Relaxed structures: WSiO4

In WSiO4, a fraction x of the W atoms was replaced by Ti. Every composition used one cell of 12 atoms with 2 of these sites, and the atoms and the lattice relaxed.

WSiO4 (I41md), relaxed in r2SCAN+rVV10 (our DFT code):
{"group": "I4_1md", "cell": {"a": 6.095, "c": 6.039}, "sites": [["O", "8b", 0, 0.1936, 0.5363], ["O", "8b", 0, 0.1956, 0.9702], ["Si", "4a", 0, 0, 0.7489], ["W", "4a", 0, 0, 0.2382]]}

WSiO4 (I41md), relaxed in HISS (our DFT code):
{"group": "I4_1md", "cell": {"a": 6.084, "c": 6.006}, "sites": [["O", "8b", 0, 0.1943, 0.97], ["O", "8b", 0, 0.1948, 0.5364], ["Si", "4a", 0, 0, 0.7485], ["W", "4a", 0, 0, 0.2388]]}

TiWSi2O8 (Imm2), spin-polarized, unstable to distortion according to a learned potential, relaxed in r2SCAN (our DFT code) (doubtful: two programs disagree under PBEsol):
{"group": "Imm2", "cell": {"a": 6.109, "b": 6.22, "c": 5.902}, "sites": [["O", "4c", 0.1933, 0, 0.2147], ["O", "4c", 0.1964, 0, 0.7762], ["O", "4d", 0, 0.3075, 0.0251], ["O", "4d", 0, 0.3086, 0.4748], ["Si", "2a", 0, 0, 0.9957], ["Si", "2b", 0, 0.5, 0.2606], ["Ti", "2a", 0, 0, 0.5074], ["W", "2b", 0, 0.5, 0.7547]]}

TiWSi2O8 (Imm2), spin-polarized, unstable to distortion according to a learned potential, relaxed in PBEsol (our DFT code) (doubtful):
{"group": "Imm2", "cell": {"a": 6.151, "b": 6.157, "c": 5.891}, "sites": [["O", "4c", 0.1928, 0.5, 0.0292], ["O", "4c", 0.1945, 0.5, 0.4772], ["O", "4d", 0, 0.1937, 0.7798], ["O", "4d", 0, 0.1959, 0.2254], ["Si", "2a", 0, 0, 0.9997], ["Si", "2b", 0, 0.5, 0.2442], ["Ti", "2a", 0, 0, 0.4841], ["W", "2b", 0, 0.5, 0.7486]]}

TiWSi2O8 (Imm2), spin-polarized, unstable to distortion according to a learned potential, relaxed in SOGGA (VASP) (doubtful):
{"group": "Imm2", "cell": {"a": 6.113, "b": 6.168, "c": 5.897}, "sites": [["O", "4c", 0.1931, 0.5, 0.0313], ["O", "4c", 0.1954, 0.5, 0.4781], ["O", "4d", 0, 0.194, 0.7779], ["O", "4d", 0, 0.1966, 0.225], ["Si", "2a", 0, 0, 0.998], ["Si", "2b", 0, 0.5, 0.2464], ["Ti", "2a", 0, 0, 0.4802], ["W", "2b", 0, 0.5, 0.7508]]}

TiWSi2O8 (Imm2), spin-polarized, unstable to distortion according to a learned potential, relaxed in r2SCAN+rVV10 (our DFT code):
{"group": "Imm2", "cell": {"a": 6.096, "b": 6.2, "c": 5.897}, "sites": [["O", "4c", 0.1932, 0, 0.2149], ["O", "4c", 0.1966, 0, 0.7759], ["O", "4d", 0, 0.307, 0.0252], ["O", "4d", 0, 0.3084, 0.4748], ["Si", "2a", 0, 0, 0.9957], ["Si", "2b", 0, 0.5, 0.2604], ["Ti", "2a", 0, 0, 0.5074], ["W", "2b", 0, 0.5, 0.7549]]}

TiWSi2O8 (Imm2), spin-polarized, unstable to distortion according to a learned potential, relaxed in HISS (our DFT code):
{"group": "Imm2", "cell": {"a": 6.073, "b": 6.216, "c": 5.861}, "sites": [["O", "4c", 0.1949, 0, 0.214], ["O", "4c", 0.197, 0, 0.7782], ["O", "4d", 0, 0.3092, 0.0234], ["O", "4d", 0, 0.3103, 0.4769], ["Si", "2a", 0, 0, 0.9941], ["Si", "2b", 0, 0.5, 0.2618], ["Ti", "2a", 0, 0, 0.5059], ["W", "2b", 0, 0.5, 0.7532]]}

TiSiO4 (I41md), unstable to distortion according to a learned potential, relaxed in r2SCAN (our DFT code):
{"group": "I4_1md", "cell": {"a": 6.18, "c": 5.705}, "sites": [["O", "8b", 0, 0.1917, 0.5229], ["O", "8b", 0, 0.1946, 0.9801], ["Si", "4a", 0, 0, 0.7459], ["Ti", "4a", 0, 0, 0.248]]}

TiSiO4 (I41md), unstable to distortion according to a learned potential, relaxed in SOGGA (VASP):
{"group": "I4_1md", "cell": {"a": 6.168, "c": 5.71}, "sites": [["O", "8b", 0, 0.1922, 0.5222], ["O", "8b", 0, 0.1952, 0.9808], ["Si", "4a", 0, 0, 0.7462], ["Ti", "4a", 0, 0, 0.2479]]}

TiSiO4 (I41md), unstable to distortion according to a learned potential, relaxed in r2SCAN+rVV10 (our DFT code):
{"group": "I4_1md", "cell": {"a": 6.164, "c": 5.702}, "sites": [["O", "8b", 0, 0.192, 0.5229], ["O", "8b", 0, 0.195, 0.9802], ["Si", "4a", 0, 0, 0.746], ["Ti", "4a", 0, 0, 0.2479]]}

TiSiO4 (I41md), unstable to distortion according to a learned potential, relaxed in HSE06 (our DFT code):
{"group": "I4_1md", "cell": {"a": 6.171, "c": 5.679}, "sites": [["O", "8b", 0, 0.1915, 0.5219], ["O", "8b", 0, 0.1941, 0.9807], ["Si", "4a", 0, 0, 0.7461], ["Ti", "4a", 0, 0, 0.2487]]}

TiSiO4 (I41md), unstable to distortion according to a learned potential, relaxed in HISS (our DFT code):
{"group": "I4_1md", "cell": {"a": 6.141, "c": 5.658}, "sites": [["O", "8b", 0, 0.1915, 0.5218], ["O", "8b", 0, 0.1943, 0.9806], ["Si", "4a", 0, 0, 0.7464], ["Ti", "4a", 0, 0, 0.2489]]}
